Relaxed structures: LiAg

Films of LiAg with (110) faces were cut to different thicknesses. Each has the bulk's composition, and bare surfaces. The in-plane lattice was held at the bulk's, and all atoms relaxed.

The (110) surface of LiAg (Pm-3m), 4.4 Å film, relaxed in r2SCAN:
4
Lattice="3.1409 0 0 0 4.442 0 0 0 15.2177" pbc="T T F"
Li 1.57 0 6.151
Ag 0 2.221 6.781
Ag 0 0 8.436
Li 1.57 2.221 9.067

The (110) surface of LiAg (Pm-3m), 6.7 Å film, relaxed in r2SCAN:
6
Lattice="3.1409 0 0 0 4.442 0 0 0 17.4353" pbc="T T F"
Li 1.57 0 6.341
Ag 0 2.221 6.672
Ag 0 0 8.718
Li 1.57 2.221 8.718
Ag 0 2.221 10.764
Li 1.57 0 11.094

The (110) surface of LiAg (Pm-3m), 8.9 Å film, relaxed in r2SCAN:
8
Lattice="3.1409 0 0 0 4.442 0 0 0 19.653" pbc="T T F"
Li 1.57 0 6.181
Ag 0 2.221 6.711
Ag 0 0 8.536
Li 1.57 2.221 8.871
Li 1.57 0 10.782
Ag 0 2.221 11.117
Ag 0 0 12.942
Li 1.57 2.221 13.472

The (110) surface of LiAg (Pm-3m), 11.1 Å film, relaxed in r2SCAN:
10
Lattice="3.1409 0 0 0 4.442 0 0 0 21.8707" pbc="T T F"
Li 1.57 0 6.276
Ag 0 2.221 6.694
Ag 0 0 8.642
Li 1.57 2.221 8.77
Li 1.57 0 10.935
Ag 0 2.221 10.935
Li 1.57 2.221 13.101
Ag 0 0 13.229
Ag 0 2.221 15.176
Li 1.57 0 15.595
